Relaxed structures: BSi2P

Films of BSi2P with (110) faces were cut to different thicknesses. Each has the bulk's composition, and bare surfaces. The in-plane lattice was held at the bulk's, and all atoms relaxed.

BSi2P (I-42d), relaxed in r2SCAN+D4:
{"group": "I-42d", "cell": {"a": 4.951, "c": 9.832}, "sites": [["B", "4a", 0, 0, 0], ["P", "4b", 0, 0, 0.5], ["Si", "8d", 0.2011, 0.25, 0.125]]}

The (110) surface of BSi2P (I-42d), 5.3 Å film, relaxed in r2SCAN:
12
Lattice="6.0539 -0.0003 0 -1.9797 5.7211 0 0 0 16.8526" pbc="T T F"
P -1.878 5.705 6.344
B 1.831 2.919 6.945
Si 0.087 2.119 7.103
Si 2.312 4.765 7.123
P 2.866 0.115 8.426
Si 3.026 2.353 8.431
B 4.924 2.96 8.426
Si -1.177 4.953 8.422
Si 0.063 2.085 9.749
Si 2.364 4.838 9.73
B 5.931 0.175 9.908
P 2.086 2.769 10.509

The (110) surface of BSi2P (I-42d), 5.3 Å film, relaxed in PBEsol:
12
Lattice="6.039 0.0004 0 -1.9742 5.7072 0 0 0 16.8526" pbc="T T F"
P -1.866 5.682 6.323
B 1.824 2.905 6.939
Si 0.082 2.1 7.108
Si 2.307 4.751 7.117
P 2.853 0.119 8.426
Si 3.012 2.358 8.438
B 4.91 2.955 8.426
Si -1.185 4.944 8.415
Si 0.074 2.089 9.745
Si 2.362 4.827 9.736
B 5.923 0.181 9.913
P 2.091 2.76 10.529

The (110) surface of BSi2P (I-42d), 5.3 Å film, relaxed in r2SCAN+D4:
12
Lattice="6.033 0.0055 0 -1.9673 5.7032 0 0 0 16.8526" pbc="T T F"
P -1.861 5.691 6.344
B 1.833 2.911 6.924
Si 0.089 2.121 7.095
Si 2.312 4.752 7.117
P 2.858 0.116 8.426
Si 3.012 2.353 8.422
B 4.909 2.957 8.426
Si -1.173 4.942 8.43
Si 2.363 4.825 9.736
Si 0.057 2.077 9.758
B 5.915 0.176 9.929
P 2.079 2.758 10.509

The (110) surface of BSi2P (I-42d), 8.8 Å film, relaxed in r2SCAN:
20
Lattice="6.0539 -0.0003 0 -1.9797 5.7211 0 0 0 20.3559" pbc="T T F"
P 0.141 0.01 6.47
B 1.909 2.925 6.792
Si 2.243 4.785 6.889
Si 0.172 2.162 7.122
Si 3.112 2.298 8.191
P 2.972 0.048 8.439
B 4.986 2.916 8.423
Si -1.154 4.928 8.548
Si -0.109 2.036 9.998
B 6.014 0.028 10.178
P 2.022 2.871 10.178
Si 2.114 5.158 10.357
Si -0.96 5.2 11.808
B 2.948 0.056 11.933
P 5.001 2.896 11.917
Si 2.92 2.028 12.165
Si 2.088 4.851 13.234
Si 0.285 2.036 13.467
B 1.934 2.96 13.564
P 4.111 5.584 13.886

The (110) surface of BSi2P (I-42d), 8.8 Å film, relaxed in PBEsol:
20
Lattice="6.039 0.0004 0 -1.9742 5.7072 0 0 0 20.3559" pbc="T T F"
P 0.161 0.008 6.458
B 1.909 2.915 6.766
Si 2.266 4.77 6.934
Si 0.179 2.153 7.136
Si 3.097 2.304 8.19
B 4.97 2.912 8.425
P 2.954 0.055 8.452
Si -1.166 4.915 8.552
Si -0.115 2.033 9.991
B 5.993 0.033 10.178
P 2.014 2.867 10.178
Si 2.106 5.152 10.365
Si -0.961 5.203 11.804
B 2.938 0.059 11.931
P 4.978 2.898 11.904
Si 2.9 2.028 12.166
Si 2.089 4.834 13.22
Si 0.297 2.007 13.422
B 1.934 2.951 13.59
P 4.11 5.553 13.898

The (110) surface of BSi2P (I-42d), 8.8 Å film, relaxed in r2SCAN+D4:
20
Lattice="6.033 0.0055 0 -1.9673 5.7032 0 0 0 20.3559" pbc="T T F"
P 0.15 0.004 6.469
B 1.908 2.929 6.802
Si 2.224 4.796 6.854
Si 0.169 2.155 7.103
Si 3.109 2.291 8.199
P 2.964 0.048 8.435
B 4.978 2.909 8.428
Si -1.142 4.912 8.552
Si -0.106 2.029 10.01
B 5.995 0.032 10.178
P 2.017 2.865 10.178
Si 2.113 5.146 10.346
Si -0.95 5.182 11.804
B 2.944 0.053 11.928
P 4.989 2.892 11.921
Si 2.917 2.022 12.157
Si 2.084 4.844 13.253
Si 0.261 2.039 13.502
B 1.922 2.949 13.554
P 4.111 5.566 13.887

The (110) surface of BSi2P (I-42d), 12.3 Å film, relaxed in r2SCAN:
28
Lattice="6.0539 -0.0003 0 -1.9797 5.7211 0 0 0 23.8592" pbc="T T F"
P 0.137 0.002 6.452
B 1.926 2.892 6.791
Si 2.266 4.741 6.926
Si 0.178 2.16 7.129
Si 3.128 2.278 8.187
P 2.985 0.034 8.439
B 4.993 2.914 8.426
Si -1.144 4.926 8.528
Si -0.109 2.038 10.013
B 6.025 0.031 10.15
P 2.022 2.87 10.168
Si 2.132 5.154 10.357
Si -0.91 5.18 11.744
B 2.996 0.022 11.93
P 5.014 2.896 11.93
Si 2.898 2.027 12.115
Si 1.938 4.882 13.502
P 6.04 0.011 13.691
B 1.998 2.877 13.709
Si 0.076 2.297 13.846
Si 3.062 2.331 15.331
P 2.981 0.029 15.42
B 4.99 2.91 15.433
Si -1.072 4.88 15.672
Si 0.055 1.986 16.731
Si 2.372 4.889 16.934
B 5.988 0.094 17.069
P 2.08 2.73 17.407

The (110) surface of BSi2P (I-42d), 12.3 Å film, relaxed in PBEsol:
28
Lattice="6.039 0.0004 0 -1.9742 5.7072 0 0 0 23.8592" pbc="T T F"
P 0.157 0 6.438
B 1.925 2.881 6.785
Si 2.287 4.728 6.967
Si 0.183 2.145 7.15
Si 3.117 2.277 8.199
B 4.978 2.909 8.436
P 2.969 0.036 8.456
Si -1.156 4.913 8.53
Si -0.114 2.035 10.013
B 6.008 0.036 10.148
P 2.015 2.866 10.174
Si 2.128 5.146 10.367
Si -0.909 5.174 11.735
B 2.985 0.025 11.93
P 4.997 2.893 11.93
Si 2.885 2.021 12.124
Si 1.93 4.868 13.493
P 6.022 0.013 13.685
B 1.988 2.872 13.711
Si 0.072 2.296 13.846
Si 3.051 2.34 15.329
P 2.969 0.036 15.403
B 4.976 2.906 15.423
Si -1.075 4.871 15.66
Si 0.065 1.98 16.709
Si 2.377 4.854 16.893
B 5.979 0.094 17.074
P 2.084 2.705 17.421

The (110) surface of BSi2P (I-42d), 12.3 Å film, relaxed in r2SCAN+D4:
28
Lattice="6.033 0.0055 0 -1.9673 5.7032 0 0 0 23.8592" pbc="T T F"
P -1.821 5.702 6.453
B 1.925 2.896 6.804
Si 2.248 4.753 6.898
Si 0.177 2.154 7.112
Si 3.124 2.27 8.201
P 2.976 0.033 8.447
B 4.984 2.906 8.433
Si -1.134 4.91 8.536
Si -0.106 2.031 10.025
B 6.006 0.036 10.155
P 2.018 2.864 10.173
Si 2.131 5.14 10.362
Si -0.901 5.164 11.744
B 2.986 0.024 11.93
P 4.998 2.894 11.93
Si 2.891 2.023 12.115
Si 1.937 4.869 13.498
P 6.019 0.017 13.686
B 1.995 2.87 13.704
Si 0.078 2.291 13.835
Si 3.055 2.326 15.323
P 2.974 0.031 15.413
B 4.981 2.903 15.427
Si -1.058 4.863 15.659
Si 0.055 1.983 16.747
Si 2.342 4.885 16.961
B 5.959 0.094 17.055
P 2.082 2.717 17.406

The (110) surface of BSi2P (I-42d), 15.8 Å film, relaxed in r2SCAN:
36
Lattice="6.0539 -0.0003 0 -1.9797 5.7211 0 0 0 27.3625" pbc="T T F"
P -1.831 5.72 6.454
B 1.931 2.893 6.783
Si 2.279 4.743 6.927
Si 0.186 2.155 7.119
Si 3.135 2.277 8.181
P 2.992 0.031 8.44
B 5.002 2.908 8.42
Si -1.138 4.919 8.53
Si -0.1 2.032 10.007
B 6.032 0.024 10.156
P 2.03 2.866 10.156
Si 2.136 5.15 10.362
Si -0.9 5.167 11.746
B 3.001 0.019 11.936
P 5.033 2.884 11.925
Si 2.91 2.024 12.098
Si 1.928 4.88 13.514
P 6.03 0.017 13.681
B 2.012 2.879 13.681
Si 0.093 2.303 13.849
Si 3.113 2.308 15.264
P 2.994 0.022 15.437
B 5.038 2.879 15.427
Si -1.103 4.882 15.617
Si -0.095 2.019 17.001
B 6.024 0.012 17.206
P 2.029 2.865 17.207
Si 2.121 5.151 17.355
Si -0.946 5.188 18.832
B 2.962 0.043 18.943
P 5.023 2.883 18.923
Si 2.947 2.013 19.181
Si 2.099 4.84 20.244
Si 0.337 2.017 20.436
B 1.972 2.95 20.579
P -1.93 5.581 20.909

The (110) surface of BSi2P (I-42d), 15.8 Å film, relaxed in PBEsol:
36
Lattice="6.039 0.0004 0 -1.9742 5.7072 0 0 0 27.3625" pbc="T T F"
P -1.803 5.704 6.447
B 1.931 2.884 6.781
Si 2.3 4.732 6.974
Si 0.193 2.142 7.146
Si 3.126 2.277 8.195
B 4.989 2.902 8.435
P 2.976 0.033 8.462
Si -1.149 4.905 8.54
Si -0.105 2.028 10.013
B 6.014 0.028 10.162
P 2.024 2.861 10.162
Si 2.131 5.141 10.377
Si -0.897 5.159 11.745
B 2.991 0.021 11.941
P 5.017 2.88 11.931
Si 2.898 2.018 12.106
Si 1.92 4.868 13.511
P 6.013 0.019 13.681
B 2.004 2.874 13.681
Si 0.093 2.301 13.852
Si 3.105 2.309 15.256
P 2.984 0.025 15.432
B 5.023 2.875 15.421
Si -1.104 4.869 15.617
Si -0.097 2.012 16.986
B 6.005 0.015 17.201
P 2.023 2.859 17.2
Si 2.114 5.144 17.35
Si -0.946 5.19 18.823
B 2.953 0.044 18.928
P 5.006 2.884 18.901
Si 2.935 2.009 19.167
Si 2.104 4.825 20.217
Si 0.345 1.986 20.389
B 1.971 2.94 20.581
P -1.916 5.547 20.915

The (110) surface of BSi2P (I-42d), 15.8 Å film, relaxed in r2SCAN+D4:
36
Lattice="6.033 0.0055 0 -1.9673 5.7032 0 0 0 27.3625" pbc="T T F"
P -1.811 5.697 6.461
B 1.929 2.896 6.801
Si 2.258 4.754 6.902
Si 0.184 2.149 7.108
Si 3.131 2.268 8.198
B 4.994 2.9 8.432
P 2.983 0.03 8.45
Si -1.128 4.902 8.543
Si -0.099 2.025 10.025
B 6.012 0.029 10.165
P 2.026 2.86 10.164
Si 2.134 5.136 10.369
Si -0.891 5.151 11.751
B 2.991 0.021 11.938
P 5.017 2.881 11.934
Si 2.902 2.021 12.102
Si 1.927 4.868 13.512
P 6.009 0.023 13.681
B 2.007 2.873 13.681
Si 0.095 2.296 13.851
Si 3.105 2.305 15.261
P 2.983 0.025 15.429
B 5.023 2.875 15.425
Si -1.094 4.867 15.612
Si -0.091 2.013 16.994
B 6.004 0.018 17.197
P 2.025 2.859 17.198
Si 2.119 5.14 17.337
Si -0.936 5.172 18.819
B 2.958 0.042 18.93
P 5.013 2.88 18.912
Si 2.946 2.008 19.164
Si 2.095 4.832 20.255
Si 0.311 2.02 20.461
B 1.96 2.939 20.562
P -1.911 5.557 20.902
